Relaxed structures from a DFT study of Pt on Y's site in Y2O3 (Ia-3)

They can include metastable forms and reference structures, such as a clean host or a free molecule. Learned potentials proposed many of the starting structures, and made any amorphous part.

A periodic cell (O96PtY63, charge +2, atomic moments summing to 0.9 μB), relaxed in r2SCAN:
160
Lattice="-10.6087 -10.6087 0 -10.6087 0 -10.6087 0 -10.6087 -10.6087" pbc="T T T"
O -12.007 -11.98 -20.165
O -14.859 -14.422 -19.839
O -17.301 -16.996 -19.734
Y -13.605 -15.915 -18.567
Y -12.894 -10.608 -18.565
Y -15.91 -13.259 -18.224
Y -10.591 -7.936 -18.25
O -9.03 -9.65 -17.539
O -16.98 -19.923 -17.424
O -17.29 -14.873 -17.411
O -14.517 -11.655 -17.412
O -14.924 -17.456 -17.287
O -11.638 -12.114 -17.29
O -19.714 -17.329 -16.973
O -14.418 -14.552 -16.955
O -12.007 -9.237 -16.965
Y -13.266 -18.236 -15.914
Y -21.208 -15.916 -15.913
Y -15.918 -15.906 -15.908
Y -18.565 -13.602 -15.915
Y -13.262 -12.926 -15.917
Y -10.585 -10.662 -15.917
Y -7.93 -8.316 -15.919
O -14.442 -19.865 -14.889
O -17.407 -17.309 -14.884
O -12.104 -14.538 -14.864
O -9.099 -12.002 -14.857
O -14.403 -9.231 -14.88
O -9.544 -9.114 -14.6
O -11.669 -17.421 -14.535
O -16.957 -14.424 -14.532
O -14.855 -12.102 -14.53
O -6.674 -9.57 -14.457
O -11.646 -6.799 -14.545
O -14.542 -16.97 -14.421
O -19.836 -14.872 -14.42
O -9.236 -14.88 -14.424
O -11.963 -11.64 -14.438
Y -15.911 -18.565 -13.596
Y -10.614 -13.268 -13.592
Y -18.223 -15.913 -13.261
Y -12.93 -15.913 -13.261
Y -13.594 -10.599 -13.276
Y -8.291 -10.613 -13.252
Y -12.91 -5.304 -13.261
Y -2.985 -10.619 -13.246
Y -10.614 -18.559 -12.93
Y -15.911 -13.261 -12.925
Y -5.301 -13.267 -12.902
Y -10.6 -7.955 -12.933
O -11.964 -20.185 -12.083
O -9.236 -16.946 -12.099
O -14.542 -14.857 -12.102
O -17.283 -11.647 -12.065
O -6.673 -11.645 -12.105
O -11.986 -9.558 -12.111
O -9.228 -6.345 -12.101
O -11.669 -14.405 -11.987
O -9.564 -12.096 -11.99
O -14.88 -9.106 -11.986
O -4.246 -9.115 -11.991
O -6.349 -6.793 -11.99
O -11.646 -3.809 -11.977
O -20.152 -12.103 -11.922
O -12.104 -17.289 -11.659
O -6.794 -14.539 -11.65
O -9.113 -9.227 -11.673
O -12.088 -6.681 -11.653
O -17.407 -14.517 -11.638
O -14.442 -11.961 -11.632
O -3.794 -11.986 -11.642
Y -10.584 -21.164 -10.604
Y -8.012 -18.183 -10.623
Y -10.631 -15.887 -10.612
Y -13.266 -13.591 -10.607
Y -18.539 -12.901 -10.602
Y -7.957 -12.912 -10.605
Y -15.887 -10.59 -10.64
Y -10.608 -10.604 -10.609
Y -5.298 -10.607 -10.599
Y -13.248 -8.289 -10.615
Y -2.653 -8.291 -10.606
Y -7.957 -7.616 -10.607
Y -10.599 -5.301 -10.609
Y -5.309 -5.311 -10.614
Y -13.242 -2.989 -10.601
O -9.122 -14.527 -9.568
O -12.112 -11.975 -9.568
O -6.791 -9.229 -9.567
O -14.43 -6.69 -9.557
O -3.809 -6.666 -9.567
O -9.105 -3.888 -9.549
O -17.672 -9.328 -9.422
O -9.586 -17.374 -9.243
O -14.924 -14.37 -9.235
O -6.344 -12.102 -9.232
O -11.672 -9.118 -9.227
O -1.029 -9.103 -9.231
O -9.565 -6.792 -9.227
O -12.01 -14.851 -9.12
O -16.98 -11.902 -9.098
O -9.232 -11.646 -9.118
O -14.578 -9.552 -9.128
O -3.908 -9.563 -9.11
O -6.681 -6.344 -9.11
O -11.973 -4.253 -9.089
O -9.03 -0.959 -8.983
Y -10.613 -13.25 -8.301
Y -5.302 -7.958 -8.298
Y -15.911 -7.943 -8.302
Y -10.59 -2.672 -8.272
Y -8.3 -15.899 -7.962
Pt -18.182 -10.608 -7.956
Y -12.935 -10.609 -7.957
Y -7.61 -10.609 -7.957
Y -8.3 -5.319 -7.952
Y -2.996 -5.303 -7.955
Y -10.613 -7.967 -7.612
Y -5.302 -2.666 -7.612
O -14.578 -11.666 -6.785
O -9.233 -9.571 -6.795
O -12.01 -6.367 -6.794
O -1.365 -6.354 -6.824
O -6.693 -4.221 -6.788
O -9.565 -14.425 -6.686
O -11.672 -12.099 -6.686
O -6.344 -9.115 -6.682
O -4.25 -6.795 -6.683
O -9.586 -3.843 -6.67
O -7.063 -1.28 -6.492
O -3.821 -3.918 -6.357
O -6.791 -11.989 -6.347
O -12.112 -9.243 -6.346
O -9.122 -6.691 -6.345
Y -13.248 -12.929 -5.298
Y -10.608 -10.613 -5.304
Y -5.298 -10.61 -5.314
Y -7.957 -8.306 -5.307
Y -2.633 -7.619 -5.312
Y -10.631 -5.331 -5.301
Y -5.299 -5.307 -5.302
Y -8.012 -3.034 -5.29
Y -5.278 -0.018 -5.273
O -6.794 -6.678 -4.263
O -1.479 -3.927 -4.26
O -9.112 -11.99 -4.24
O -9.564 -9.121 -3.923
O -6.358 -3.791 -3.935
O -4.271 -1.503 -3.928
O -11.986 -11.659 -3.802
O -6.673 -9.572 -3.809
O -3.916 -6.344 -3.821
Y -10.6 -13.263 -2.98
Y -5.301 -7.95 -3.011
Y -8.291 -10.604 -2.66
Y -7.606 -5.304 -2.652
O -3.916 -4.264 -1.483
O -6.358 -6.817 -1.369
O -9.099 -9.215 -1.057
Y -5.299 -5.302 -0.002

A periodic cell (O48PtY31, charge -1), relaxed in r2SCAN:
80
Lattice="0 0 -10.6087 0 10.6087 0 10.6087 0 0" pbc="T T T"
Y 2.632 2.976 -10.582
Y 2.562 8.342 -10.593
Y 10.604 10.603 -10.587
O 6.785 3.947 -9.583
O 1.482 6.647 -9.586
O 9.028 9.236 -9.58
O 3.86 1.363 -9.548
O 9.555 1.515 -9.251
O 4.213 9.042 -9.266
O 6.722 1.07 -9.153
O 1.04 3.817 -9.24
O 6.33 6.811 -9.245
O 1.225 9.453 -9.249
O 3.927 4.259 -9.117
O 9.207 6.34 -9.14
Y 5.324 2.666 -8.319
Y 10.597 7.983 -8.316
Pt 3.862 0.013 -7.967
Y 8.296 0.012 -7.967
Y 2.3 5.319 -7.968
Y 7.6 5.315 -7.967
Y 10.598 2.651 -7.616
Y 5.322 7.969 -7.613
O 9.208 4.293 -6.793
O 3.926 6.375 -6.814
O 6.723 9.562 -6.782
O 1.227 1.182 -6.682
O 4.212 1.594 -6.669
O 6.33 3.824 -6.688
O 1.041 6.817 -6.693
O 9.556 9.12 -6.681
O 9.03 1.398 -6.353
O 1.484 3.988 -6.35
O 6.787 6.689 -6.353
O 3.862 9.271 -6.383
Y 2.63 7.661 -5.351
Y 5.318 0.041 -5.325
Y 10.605 0.031 -5.345
Y 2.564 2.294 -5.338
Y 7.946 3.028 -5.306
Y 5.274 5.313 -5.31
Y 10.604 5.327 -5.32
Y 7.951 8.32 -5.304
O 6.782 1.408 -4.26
O 3.787 3.942 -4.266
O 9.099 6.689 -4.272
O 1.487 9.25 -4.29
O 4.237 6.829 -3.954
O 1.015 1.489 -3.877
O 9.564 3.826 -3.927
O 6.308 9.144 -3.941
O 3.912 1.047 -3.835
O 6.659 4.282 -3.811
O 1.377 6.372 -3.833
O 9.196 9.57 -3.808
Y 5.267 2.662 -3.012
Y 10.596 7.98 -3.025
Y 2.289 0.013 -2.661
Y 7.59 0.013 -2.661
Y 2.976 5.317 -2.661
Y 8.293 5.317 -2.662
Y 10.597 2.656 -2.298
Y 5.267 7.972 -2.314
O 9.196 1.067 -1.515
O 1.376 4.262 -1.491
O 6.658 6.351 -1.512
O 3.913 9.587 -1.49
O 6.308 1.493 -1.384
O 4.239 3.805 -1.372
O 9.563 6.808 -1.398
O 1.015 9.146 -1.446
O 9.098 3.945 -1.051
O 3.786 6.695 -1.059
O 6.78 9.226 -1.065
O 1.487 1.387 -1.031
Y 7.949 2.314 -0.018
Y 5.27 5.323 -0.015
Y 10.603 5.308 -0.005
Y 7.947 7.607 -0.02
Y 5.318 10.594 0

A periodic cell (O48PtY31, charge -3), relaxed in r2SCAN:
80
Lattice="0 0 -10.6087 0 10.6087 0 10.6087 0 0" pbc="T T T"
Y 7.942 2.278 -10.603
Y 2.605 2.986 -10.596
Y 5.286 5.307 -10.566
Y 7.948 7.605 -10.58
Y 5.291 10.529 -10.564
Y 0.112 0.047 -10.541
Y 2.691 8.336 -10.544
O 4.09 1.606 -9.807
O 6.807 3.905 -9.559
O 1.497 6.672 -9.569
O 9.113 9.22 -9.56
O 4.525 8.791 -9.414
Pt 2.63 0.329 -9.183
O 9.552 1.503 -9.224
O 1.014 3.852 -9.229
O 6.418 6.72 -9.189
O 6.718 1.005 -9.094
O 3.917 4.289 -9.08
O 9.242 6.316 -9.117
O 1.283 9.452 -8.972
Y 5.316 2.621 -8.273
Y 10.593 7.927 -8.265
Y 2.301 5.308 -7.951
Y 8.323 10.592 -7.953
Y 7.628 5.288 -7.939
Y 0.062 2.604 -7.613
Y 5.287 7.982 -7.564
O 9.273 4.254 -6.78
O 3.922 6.298 -6.784
O 6.729 9.567 -6.795
O 1.295 1.132 -6.663
O 6.414 3.847 -6.678
O 1.038 6.785 -6.658
O 9.561 9.085 -6.657
O 4.468 1.701 -6.508
O 9.085 1.365 -6.344
O 1.531 3.95 -6.333
O 6.812 6.674 -6.312
O 4.02 9.057 -6.092
Y 5.289 0.011 -5.351
Y 2.677 2.249 -5.363
Y 0.045 0 -5.328
Y 7.963 2.985 -5.305
Y 0.025 5.29 -5.293
Y 5.295 5.269 -5.305
Y 2.685 7.609 -5.289
Y 7.956 8.306 -5.281
O 6.835 1.384 -4.22
O 3.808 3.915 -4.238
O 9.126 6.676 -4.246
O 1.492 9.209 -4.242
O 1.026 1.473 -3.912
O 9.556 3.821 -3.928
O 4.282 6.744 -3.901
O 6.388 9.109 -3.899
O 3.93 1.03 -3.781
O 6.683 4.255 -3.796
O 1.379 6.336 -3.776
O 9.246 9.553 -3.787
Y 5.297 2.626 -2.981
Y 0.012 7.968 -2.978
Y 2.313 0 -2.646
Y 3.012 5.286 -2.635
Y 8.296 5.303 -2.643
Y 7.628 10.6 -2.636
Y 10.593 2.639 -2.326
Y 5.311 7.944 -2.311
O 3.957 9.53 -1.564
O 9.248 1.038 -1.466
O 1.355 4.282 -1.499
O 6.683 6.324 -1.471
O 6.365 1.463 -1.377
O 4.268 3.822 -1.372
O 9.554 6.801 -1.372
O 1.044 9.127 -1.359
O 1.468 1.46 -1.182
O 6.832 9.204 -1.056
O 9.098 3.927 -1.039
O 3.8 6.669 -1.038
Y 0.004 5.316 -0.002

A periodic cell (O96PtY63, atomic moments summing to 0.9 μB), relaxed in r2SCAN:
160
Lattice="-10.6087 -10.6087 0 -10.6087 0 -10.6087 0 -10.6087 -10.6087" pbc="T T T"
O -12.061 -11.984 -20.171
O -14.864 -14.425 -19.838
O -17.298 -16.95 -19.723
Y -13.617 -15.931 -18.57
Y -12.913 -10.61 -18.569
Y -10.607 -7.948 -18.251
Y -15.914 -13.266 -18.226
O -17.069 -19.899 -17.454
O -9.187 -9.616 -17.504
O -17.297 -14.869 -17.408
O -14.533 -11.657 -17.412
O -14.917 -17.457 -17.292
O -11.664 -12.119 -17.295
O -19.722 -17.321 -16.972
O -14.428 -14.554 -16.959
O -12.061 -9.239 -16.965
Y -7.944 -8.34 -15.958
Y -13.27 -18.234 -15.912
Y -21.211 -15.921 -15.918
Y -15.927 -15.923 -15.92
Y -10.624 -15.925 -15.908
Y -18.565 -13.607 -15.911
Y -13.272 -12.928 -15.916
Y -10.596 -10.658 -15.938
O -14.413 -19.837 -14.859
O -17.423 -17.312 -14.898
O -12.118 -14.54 -14.87
O -9.139 -12.009 -14.868
O -14.413 -9.239 -14.879
O -9.56 -9.126 -14.598
O -11.672 -17.414 -14.535
O -16.955 -14.429 -14.532
O -14.874 -12.109 -14.534
O -6.682 -9.552 -14.465
O -11.645 -6.803 -14.546
O -14.549 -16.956 -14.427
O -19.836 -14.875 -14.422
O -9.254 -14.899 -14.393
O -11.985 -11.652 -14.442
Y -15.919 -18.571 -13.614
Y -10.62 -13.271 -13.604
Y -18.22 -15.915 -13.264
Y -12.935 -15.913 -13.262
Y -13.602 -10.612 -13.267
Y -8.291 -10.621 -13.293
Y -2.991 -10.613 -13.258
Y -12.908 -5.309 -13.263
Y -10.621 -18.561 -12.923
Y -15.922 -13.259 -12.91
Y -5.294 -13.27 -12.928
Y -10.596 -7.961 -12.941
O -11.986 -20.171 -12.087
O -9.255 -16.949 -12.105
O -14.551 -14.87 -12.1
O -17.286 -11.655 -12.062
O -6.678 -11.652 -12.121
O -11.975 -9.566 -12.119
O -9.229 -6.348 -12.108
O -11.675 -14.413 -11.986
O -9.559 -12.105 -11.999
O -14.855 -9.119 -11.987
O -4.269 -9.116 -11.989
O -6.349 -6.788 -11.996
O -11.647 -3.811 -11.982
O -20.167 -12.098 -11.941
O -12.118 -17.286 -11.656
O -14.423 -11.989 -11.653
O -9.104 -9.235 -11.686
O -12.084 -6.686 -11.658
O -17.425 -14.512 -11.632
O -6.794 -14.537 -11.644
O -3.805 -11.988 -11.639
Y -10.598 -21.175 -10.595
Y -7.983 -18.199 -10.615
Y -10.63 -15.902 -10.615
Y -13.278 -13.602 -10.602
Y -18.554 -12.872 -10.57
Y -7.953 -12.918 -10.618
Y -15.897 -10.596 -10.588
Y -10.599 -10.611 -10.623
Y -5.306 -10.613 -10.614
Y -13.244 -8.302 -10.614
Y -2.668 -8.29 -10.613
Y -7.957 -7.616 -10.619
Y -10.599 -5.297 -10.61
Y -5.322 -5.292 -10.602
Y -13.251 -2.994 -10.602
O -17.359 -9.167 -9.704
O -9.123 -14.531 -9.574
O -12.093 -11.987 -9.577
O -6.801 -9.233 -9.572
O -14.426 -6.696 -9.572
O -3.824 -6.665 -9.567
O -9.11 -3.893 -9.557
O -9.589 -17.383 -9.236
O -14.924 -14.375 -9.23
O -6.345 -12.106 -9.235
O -11.634 -9.117 -9.239
O -1.06 -9.1 -9.235
O -9.568 -6.798 -9.236
O -12.007 -14.859 -9.112
O -17.065 -11.905 -9.083
O -9.225 -11.651 -9.125
O -14.514 -9.562 -9.119
O -3.927 -9.566 -9.116
O -6.692 -6.357 -9.123
O -11.982 -4.263 -9.102
O -9.188 -0.976 -9.053
Y -10.606 -13.259 -8.307
Y -15.936 -7.989 -8.338
Y -5.308 -7.957 -8.303
Y -10.597 -2.658 -8.278
Y -8.306 -15.909 -7.963
Y -12.9 -10.612 -7.959
Y -7.609 -10.612 -7.96
Pt -18.36 -10.511 -8.049
Y -8.307 -5.313 -7.953
Y -3.018 -5.285 -7.952
Y -10.607 -7.962 -7.61
Y -5.351 -2.606 -7.547
O -14.498 -11.651 -6.801
O -9.226 -9.572 -6.799
O -12.006 -6.361 -6.8
O -1.379 -6.346 -6.812
O -6.694 -4.308 -6.796
O -9.564 -14.425 -6.685
O -11.63 -12.102 -6.682
O -6.345 -9.12 -6.685
O -4.254 -6.805 -6.685
O -9.59 -3.836 -6.681
O -6.797 -11.992 -6.35
O -12.093 -9.235 -6.344
O -9.125 -6.693 -6.343
O -3.823 -3.919 -6.336
O -6.624 -1.566 -6.049
Y -13.245 -12.919 -5.303
Y -10.599 -10.611 -5.297
Y -5.305 -10.613 -5.307
Y -7.955 -8.308 -5.302
Y -2.642 -7.622 -5.314
Y -5.303 -5.316 -5.298
Y -7.958 -3.041 -5.28
Y -5.299 -0.038 -5.327
O -6.795 -6.702 -4.258
O -1.477 -3.93 -4.258
O -9.102 -11.989 -4.24
O -9.56 -9.117 -3.921
O -6.342 -3.865 -3.893
O -4.221 -1.498 -3.912
O -11.968 -11.654 -3.8
O -6.677 -9.58 -3.805
O -3.913 -6.362 -3.811
Y -10.596 -13.262 -2.982
Y -5.299 -7.963 -2.994
Y -8.294 -10.605 -2.635
Y -7.611 -5.318 -2.645
O -3.913 -4.264 -1.491
O -6.349 -6.797 -1.381
O -9.13 -9.218 -1.053
Y -5.303 -5.305 -0.003

A periodic cell (O48PtY31, atomic moments summing to 1 μB), relaxed in r2SCAN:
80
Lattice="0 0 -10.6087 0 10.6087 0 10.6087 0 0" pbc="T T T"
Y 5.296 0.021 -10.567
O 4.002 1.541 -9.82
O 6.817 3.935 -9.596
O 1.494 6.71 -9.574
O 9.173 9.226 -9.587
O 9.59 1.497 -9.259
O 1.053 3.812 -9.25
O 6.345 6.842 -9.244
O 6.736 1.02 -9.114
O 3.934 4.308 -9.133
O 9.25 6.356 -9.121
O 4.089 9.114 -9.077
O 1.399 9.687 -9.142
Y 5.284 2.611 -8.345
Y 0.014 7.943 -8.302
Y 2.319 5.292 -7.979
Y 7.63 5.284 -7.977
Y 8.348 10.597 -7.974
Pt 2.768 10.132 -7.8
Y 0.063 2.603 -7.649
Y 5.34 7.943 -7.59
O 9.281 4.221 -6.859
O 1.488 0.811 -6.84
O 3.932 6.364 -6.809
O 6.728 9.55 -6.818
O 6.393 3.819 -6.712
O 1.045 6.758 -6.698
O 9.586 9.08 -6.688
O 4.381 1.568 -6.634
O 9.2 1.355 -6.364
O 1.526 3.846 -6.384
O 6.814 6.668 -6.36
O 3.861 9.273 -6.287
Y 5.374 0.057 -5.354
Y 2.729 2.249 -5.348
Y 7.987 2.984 -5.347
Y 0.024 5.262 -5.331
Y 5.319 5.272 -5.334
Y 2.649 7.593 -5.32
Y 7.973 8.28 -5.307
Y 0.036 10.549 -5.3
O 6.855 1.381 -4.271
O 3.827 3.902 -4.288
O 9.146 6.654 -4.285
O 1.524 9.2 -4.242
O 1.076 1.469 -3.971
O 9.58 3.796 -3.96
O 4.28 6.795 -3.953
O 1.4 6.329 -3.852
O 6.369 9.116 -3.945
O 3.973 1.021 -3.806
O 6.705 4.252 -3.841
O 9.255 9.533 -3.81
Y 5.336 2.647 -2.998
Y 0.02 7.928 -3.006
Y 3.03 5.301 -2.683
Y 8.312 5.289 -2.675
Y 2.347 10.605 -2.66
Y 7.622 10.594 -2.655
Y 0.027 2.655 -2.35
Y 5.326 7.962 -2.327
O 9.251 1.047 -1.522
O 1.385 4.284 -1.538
O 6.704 6.348 -1.515
O 3.946 9.547 -1.46
O 6.375 1.47 -1.389
O 4.295 3.853 -1.423
O 9.582 6.784 -1.393
O 1.051 9.107 -1.374
O 1.501 1.391 -1.092
O 9.138 3.917 -1.069
O 3.823 6.696 -1.055
O 6.816 9.217 -1.047
Y 0.001 0.043 -0.06
Y 7.96 2.308 -0.017
Y 2.69 3.012 -0.038
Y 0.011 5.291 -0.017
Y 5.322 5.306 -0.016
Y 7.98 7.614 -0.021
Y 2.656 8.29 -0.039

A periodic cell (O48PtY31, charge +3, net moment 2 μB), relaxed in HSE06:
80
Lattice="0 0 -10.6087 0 10.6087 0 10.6087 0 0" pbc="T T T"
Y 7.98 7.626 -10.604
Y 2.681 8.318 -10.607
O 9.213 9.247 -9.555
O 6.785 3.934 -9.549
O 1.492 6.742 -9.546
O 3.372 1.242 -9.328
O 9.554 1.498 -9.233
O 1.016 3.87 -9.244
O 6.305 6.844 -9.238
O 6.643 1.067 -9.13
O 3.913 4.181 -9.119
O 9.215 6.376 -9.098
O 4.241 9.366 -9.076
O 1.609 9.661 -8.957
Y 5.34 2.68 -8.28
Y 0 7.931 -8.268
Pt 3.012 0.001 -7.959
Y 8.312 0 -7.959
Y 2.303 5.305 -7.959
Y 7.617 5.304 -7.959
Y 0 2.678 -7.651
Y 5.339 7.928 -7.638
O 1.609 0.953 -6.962
O 4.241 1.242 -6.842
O 9.216 4.233 -6.818
O 3.913 6.428 -6.798
O 6.643 9.541 -6.789
O 6.305 3.765 -6.678
O 1.014 6.74 -6.673
O 9.553 9.11 -6.686
O 3.366 9.367 -6.592
O 9.213 1.361 -6.362
O 1.492 3.867 -6.372
O 6.785 6.675 -6.369
Y 5.392 0.015 -5.265
Y 2.681 2.292 -5.31
Y 7.98 2.983 -5.314
Y 5.304 5.315 -5.296
Y 10.591 5.267 -5.299
Y 2.564 7.541 -5.276
Y 7.969 8.275 -5.303
Y 0.011 10.544 -5.296
O 6.803 1.356 -4.29
O 3.816 3.91 -4.282
O 9.129 6.679 -4.253
O 1.522 9.209 -4.235
O 1.077 1.485 -3.996
O 3.953 1.03 -3.865
O 9.549 3.795 -3.934
O 4.244 6.809 -3.932
O 6.355 9.119 -3.924
O 6.683 4.251 -3.831
O 1.374 6.332 -3.818
O 9.26 9.567 -3.825
Y 5.308 2.666 -3.003
Y 0 7.944 -2.967
Y 2.334 0.001 -2.655
Y 3.006 5.303 -2.655
Y 8.292 5.305 -2.655
Y 7.645 10.608 -2.654
Y 0.002 2.665 -2.342
Y 5.309 7.943 -2.306
O 9.26 1.043 -1.485
O 1.373 4.278 -1.49
O 6.682 6.358 -1.477
O 6.355 1.492 -1.386
O 4.244 3.801 -1.377
O 9.549 6.813 -1.375
O 3.953 9.578 -1.445
O 1.078 9.124 -1.314
O 1.521 1.4 -1.074
O 9.128 3.93 -1.056
O 3.816 6.699 -1.027
O 6.803 9.254 -1.018
Y 0.01 0.064 -0.013
Y 7.97 2.334 -0.004
Y 2.565 3.067 -0.034
Y 5.303 5.295 -0.011
Y 10.589 5.341 -0.01
Y 5.39 10.595 -0.044

A periodic cell (O48PtY31, charge +2, net moment 1 μB), relaxed in HSE06:
80
Lattice="0 0 -10.6087 0 10.6087 0 10.6087 0 0" pbc="T T T"
Y 0.024 0.061 -10.605
Y 7.967 7.628 -10.601
Y 2.676 8.333 -10.593
O 6.781 3.934 -9.556
O 1.49 6.735 -9.55
O 9.206 9.246 -9.558
O 3.539 1.266 -9.399
O 9.556 1.502 -9.233
O 1.022 3.855 -9.241
O 6.3 6.844 -9.231
O 6.661 1.064 -9.129
O 3.913 4.217 -9.126
O 9.217 6.378 -9.097
O 4.236 9.335 -9.084
O 1.596 9.664 -8.973
Y 5.309 2.661 -8.303
Y 0.015 7.949 -8.273
Pt 3.038 0 -7.959
Y 8.316 0.001 -7.959
Y 2.304 5.304 -7.959
Y 7.609 5.304 -7.959
Y 0.015 2.659 -7.645
Y 5.308 7.948 -7.614
O 1.596 0.947 -6.945
O 4.236 1.273 -6.834
O 9.218 4.231 -6.82
O 3.913 6.392 -6.793
O 6.662 9.545 -6.79
O 6.3 3.766 -6.686
O 1.022 6.755 -6.676
O 9.555 9.107 -6.685
O 3.537 9.344 -6.519
O 9.206 1.363 -6.359
O 1.491 3.874 -6.367
O 6.782 6.675 -6.362
Y 2.676 2.276 -5.324
Y 7.966 2.98 -5.318
Y 5.298 5.309 -5.299
Y 10.593 5.275 -5.302
Y 2.588 7.58 -5.298
Y 7.963 8.28 -5.301
Y 0.025 10.548 -5.314
Y 5.339 10.593 -5.292
O 6.784 1.354 -4.294
O 3.81 3.906 -4.282
O 9.127 6.679 -4.254
O 1.503 9.21 -4.224
O 1.067 1.484 -3.993
O 3.942 1.032 -3.859
O 9.547 3.799 -3.936
O 4.241 6.811 -3.934
O 6.346 9.114 -3.926
O 6.681 4.248 -3.828
O 1.375 6.338 -3.824
O 9.25 9.57 -3.829
Y 5.302 2.659 -3.006
Y 10.606 7.947 -2.973
Y 2.328 0.001 -2.655
Y 7.625 -0.001 -2.654
Y 3 5.303 -2.655
Y 8.288 5.305 -2.655
Y -0.001 2.663 -2.336
Y 5.303 7.949 -2.303
O 9.251 1.039 -1.481
O 1.375 4.272 -1.484
O 6.681 6.361 -1.48
O 3.941 9.576 -1.451
O 6.346 1.496 -1.383
O 4.241 3.799 -1.374
O 9.548 6.809 -1.373
O 1.068 9.125 -1.316
O 1.502 1.399 -1.085
O 9.126 3.93 -1.056
O 3.81 6.702 -1.028
O 6.784 9.255 -1.014
Y 5.338 0.016 -0.018
Y 7.963 2.329 -0.006
Y 2.588 3.029 -0.011
Y 5.298 5.301 -0.009
Y 10.592 5.333 -0.006

A periodic cell (O48PtY31, charge +1), relaxed in HSE06:
80
Lattice="0 0 -10.6087 0 10.6087 0 10.6087 0 0" pbc="T T T"
Y 0.052 0.054 -10.584
Y 7.96 7.634 -10.596
Y 2.673 8.344 -10.579
O 6.782 3.933 -9.564
O 1.494 6.722 -9.559
O 9.197 9.249 -9.559
O 3.592 1.334 -9.502
O 9.562 1.499 -9.227
O 1.019 3.846 -9.237
O 6.299 6.84 -9.227
O 6.671 1.063 -9.131
O 3.911 4.244 -9.123
O 9.216 6.377 -9.1
O 4.263 9.32 -9.092
O 1.576 9.634 -9.005
Y 5.29 2.649 -8.324
Y 0.035 7.964 -8.285
Pt 3.084 0.002 -7.962
Y 2.297 5.307 -7.961
Y 7.603 5.304 -7.958
Y 8.309 10.607 -7.959
Y 0.035 2.642 -7.633
Y 5.288 7.959 -7.595
O 1.577 0.975 -6.912
O 4.263 1.288 -6.826
O 9.217 4.23 -6.819
O 3.911 6.365 -6.792
O 6.67 9.545 -6.787
O 6.299 3.767 -6.69
O 1.019 6.762 -6.68
O 9.564 9.11 -6.691
O 9.196 1.359 -6.359
O 1.495 3.889 -6.361
O 6.781 6.677 -6.354
O 3.587 9.278 -6.421
Y 2.673 2.265 -5.339
Y 7.961 2.976 -5.321
Y 5.297 5.305 -5.301
Y 10.592 5.278 -5.304
Y 2.601 7.59 -5.304
Y 7.967 8.289 -5.302
Y 0.049 10.556 -5.333
Y 5.301 10.562 -5.303
O 6.775 1.352 -4.294
O 3.809 3.906 -4.283
O 9.122 6.68 -4.253
O 1.489 9.21 -4.214
O 1.064 1.487 -3.991
O 3.93 1.031 -3.853
O 9.544 3.798 -3.938
O 4.244 6.806 -3.93
O 6.346 9.104 -3.923
O 6.681 4.248 -3.827
O 1.363 6.333 -3.813
O 9.246 9.572 -3.831
Y 5.301 2.655 -3.013
Y 10.607 7.952 -2.975
Y 2.312 0.001 -2.654
Y 7.62 0 -2.655
Y 2.998 5.305 -2.653
Y 8.288 5.304 -2.655
Y 10.606 2.655 -2.334
Y 5.301 7.954 -2.296
O 9.246 1.036 -1.476
O 1.362 4.275 -1.498
O 6.681 6.361 -1.48
O 3.931 9.578 -1.456
O 6.346 1.505 -1.386
O 4.245 3.803 -1.38
O 9.543 6.811 -1.371
O 1.063 9.121 -1.317
O 1.489 1.401 -1.095
O 9.122 3.929 -1.055
O 3.81 6.704 -1.026
O 6.777 9.257 -1.016
Y 5.301 0.047 -0.006
Y 7.966 2.321 -0.007
Y 2.602 3.022 -0.006
Y 5.295 5.304 -0.007
Y 10.595 5.331 -0.006

A periodic cell (O48PtY31, net moment 1 μB), relaxed in HSE06:
80
Lattice="0 0 -10.6087 0 10.6087 0 10.6087 0 0" pbc="T T T"
Y 0.025 0.037 -10.602
Y 5.298 0.045 -10.595
Y 7.949 7.626 -10.605
Y 2.665 8.345 -10.573
O 3.934 1.534 -9.818
O 6.775 3.93 -9.58
O 1.48 6.716 -9.561
O 9.168 9.235 -9.566
O 9.57 1.496 -9.235
O 1.022 3.832 -9.241
O 6.302 6.844 -9.233
O 6.712 1.043 -9.121
O 3.903 4.291 -9.126
O 9.206 6.353 -9.111
O 4.156 9.306 -9.072
O 1.444 9.617 -9.023
Y 5.26 2.611 -8.371
Y 0.004 7.948 -8.287
Y 2.29 5.301 -7.964
Y 7.577 5.297 -7.965
Y 8.315 10.604 -7.96
Pt 2.883 10.547 -7.903
Y 0.01 2.648 -7.634
Y 5.268 7.983 -7.573
O 1.442 0.971 -6.874
O 4.155 1.285 -6.846
O 9.208 4.246 -6.817
O 3.901 6.335 -6.796
O 6.7 9.553 -6.801
O 6.299 3.762 -6.693
O 1.018 6.766 -6.68
O 9.565 9.101 -6.682
O 9.166 1.364 -6.356
O 1.483 3.884 -6.361
O 6.775 6.673 -6.352
O 3.858 9.137 -6.192
Y 2.662 2.255 -5.345
Y 7.949 2.979 -5.325
Y 5.286 5.286 -5.318
Y 10.594 5.28 -5.305
Y 2.631 7.576 -5.288
Y 7.954 8.29 -5.304
Y 0.02 10.563 -5.314
Y 5.303 10.573 -5.33
O 6.79 1.37 -4.283
O 3.799 3.894 -4.296
O 9.116 6.675 -4.259
O 1.482 9.21 -4.226
O 1.057 1.484 -3.974
O 9.544 3.798 -3.94
O 4.257 6.768 -3.912
O 6.354 9.11 -3.926
O 3.928 1.038 -3.849
O 6.679 4.252 -3.829
O 1.356 6.332 -3.809
O 9.238 9.556 -3.822
Y 5.303 2.648 -3.009
Y 10.605 7.949 -2.98
Y 2.999 5.306 -2.662
Y 8.289 5.3 -2.658
Y 2.315 10.607 -2.653
Y 7.612 10.608 -2.659
Y 10.606 2.653 -2.33
Y 5.301 7.96 -2.303
O 9.244 1.037 -1.488
O 1.356 4.28 -1.52
O 6.68 6.354 -1.492
O 3.926 9.563 -1.463
O 6.373 1.498 -1.401
O 4.264 3.859 -1.421
O 9.546 6.8 -1.375
O 1.057 9.117 -1.332
O 1.48 1.395 -1.083
O 9.116 3.925 -1.057
O 3.798 6.714 -1.025
O 6.799 9.233 -1.047
Y 7.958 2.31 -0.008
Y 2.649 3.035 -0.037
Y 5.287 5.32 -0.003
Y 10.597 5.315 -0.01
